Hf5S (C2/m)

Hf5S was built from Zr5Te (C2/m) by replacing Zr by Hf, then replacing Te by S.

How was it computed?
We optimised the atoms and lattice with plane-wave r2SCAN in our DFT code, keeping the symmetry. For comparison we relaxed it with the hybrid HSE06 (our DFT code), PBEsol (our DFT code) and the machine-learned potential MACE-MPA-0.

Computing times, on virtual CPUs of a shared AMD EPYC server
Method | k-points | One run
r2SCAN (our DFT code) | 11×11×7 | 2.3 min on 2 CPUs
PBEsol (our DFT code) | 11×11×7 | 2 min on 1 CPU
HSE06 (our DFT code) | 9×9×6 | 2.6 min on 12 CPUs
MACE-MPA-0 | n/a | under 1 s on 1 CPU
One run is the wall time to compute the 6-atom cell from scratch, at fixed geometry with those k-points, plus any analysis of its bands, orbitals and charges, which differs between methods.

The cell's proportions changed by 44% as it relaxed. A machine-learned potential finds that this structure, once disturbed, distorts and gains at least 121 meV per atom. The formation energy's elemental references include the S8 molecule. HSE06 tends to make a metal's bands too wide and its moments too large, so a GGA is often nearer to measurement. The density of states is a broadened average over interpolated bands, and can be 20% or more from the value at the Fermi level itself.

Where are the atoms?
The crystal is monoclinic (C2/m). Its primitive cell in extended XYZ format, in Å:
6
Lattice="5.4106 -1.6091 -0.3386 5.4106 1.6091 -0.3386 -1.9914 0 7.3681" pbc="T T T"
Hf 0 0 0
Hf 2.956 0 1.083
Hf 5.874 0 5.608
Hf 2.763 0 4.428
Hf 6.067 0 2.263
S -0.996 0 3.684

What is known of its stability?
At 0 K, r2SCAN finds it unstable, with imaginary vibration at the zone centre (down to 141i cm⁻¹).

What does the calculation predict?
Method | Formation energy (eV/atom) | Volume per atom (Å³) | Density of states at E_F (states/eV per atom) | Highest phonon at Γ (cm⁻¹)
r2SCAN | −0.304 | 21.02 | 0.89 | 342
HSE06 | −0.284 | 21.29 | 0.66 | n/a
PBEsol | −0.307 | 20.33 | 1.03 | 355
MACE-MPA-0 | −0.286 | 20.90 | n/a | 303

It has no band gap in r2SCAN, and the states at the Fermi level are mainly Hf d. It has none in HSE06 either. GAM in the program VASP disagrees on the formation energy, giving −0.081 eV/atom.